Relaxed structures: Co3PtSi4

In Co3PtSi4, every Pt atom was replaced by Ni, Pd or Ir. Each began in the structure of Co3PtSi4, and the atoms and the lattice relaxed within its symmetry.

Co3NiSi4 (R3), held on the lattice of Co3PtSi4, relaxed in PBE (VASP):
{"group": "R3", "cell": {"a": 6.413, "c": 7.958}, "sites": [["Co", "9b", 0.0918, 0.6891, 0.5484], ["Ni", "3a", 0, 0, 0.3569], ["Si", "3a", 0, 0, 0.6602], ["Si", "9b", 0.0408, 0.271, 0.1126]]}
